Relaxed structures: CaRhBi2

Films of CaRhBi2 with (100) faces were cut to different thicknesses. Each has the bulk's composition, and bare surfaces. Indices refer to the conventional cell of the ordered crystal (P4/nmm). The in-plane lattice was held at the bulk's, and all atoms relaxed.

CaRhBi2 (P4/nmm), relaxed in PBEsol:
{"group": "P4/nmm", "origin": 2, "cell": {"a": 4.523, "c": 9.627}, "sites": [["Bi", "2b", 0.25, 0.75, 0.5], ["Bi", "2c", 0.25, 0.25, 0.1587], ["Ca", "2c", 0.25, 0.25, 0.7654], ["Rh", "2a", 0.25, 0.75, 0]]}

The (100) surface of CaRhBi2 (P4/nmm), 6.8 Å film, relaxed in r2SCAN:
12
Lattice="4.5562 0 0 0 9.8968 0 0 0 17.5225" pbc="T T F"
Ca 0 7.769 6.336
Bi 0 1.218 6.475
Bi 2.278 5.295 6.456
Rh 2.278 0.104 7.213
Ca 2.278 2.55 8.761
Bi 0 4.94 8.761
Bi 2.278 7.84 8.761
Rh 0 9.578 8.761
Rh 2.278 0.104 10.31
Bi 0 1.218 11.048
Bi 2.278 5.295 11.067
Ca 0 7.769 11.186

The (100) surface of CaRhBi2 (P4/nmm), 6.8 Å film, relaxed in PBEsol:
12
Lattice="4.5227 0 0 0 9.6269 0 0 0 17.5225" pbc="T T F"
Ca 0 7.592 6.337
Bi 2.261 5.073 6.443
Bi 0 1.279 6.509
Rh 2.261 0.081 7.216
Ca 2.261 2.463 8.761
Bi 0 4.806 8.761
Bi 2.261 7.545 8.761
Rh 0 9.354 8.761
Rh 2.261 0.081 10.306
Bi 0 1.279 11.014
Bi 2.261 5.073 11.08
Ca 0 7.592 11.185

The (100) surface of CaRhBi2 (P4/nmm), 9.0 Å film, relaxed in r2SCAN:
16
Lattice="4.5562 0 0 0 9.8968 0 0 0 19.7838" pbc="T T F"
Bi 0 1.015 6.211
Bi 2.278 4.963 6.437
Ca 0 7.667 6.448
Rh 2.278 9.713 6.877
Ca 2.278 2.291 8.374
Bi 0 5.047 8.513
Rh 0 9.779 8.784
Bi 2.278 8.243 9.027
Bi 0 1.654 10.757
Rh 2.278 0.118 11
Bi 2.278 4.85 11.271
Ca 0 7.606 11.41
Rh 0 0.184 12.907
Ca 2.278 2.23 13.336
Bi 0 4.934 13.347
Bi 2.278 8.881 13.573

The (100) surface of CaRhBi2 (P4/nmm), 9.0 Å film, relaxed in PBEsol:
16
Lattice="4.5227 0 0 0 9.6269 0 0 0 19.7838" pbc="T T F"
Bi 0 1.14 6.268
Ca 0 7.538 6.423
Bi 2.261 4.851 6.53
Rh 2.261 9.517 6.885
Ca 2.261 2.23 8.484
Bi 0 4.957 8.593
Rh 0 9.541 8.791
Bi 2.261 7.972 8.98
Bi 0 1.655 10.803
Rh 2.261 0.085 10.993
Bi 2.261 4.67 11.19
Ca 0 7.397 11.3
Rh 0 0.11 12.899
Bi 0 4.776 13.254
Ca 2.261 2.089 13.361
Bi 2.261 8.487 13.516
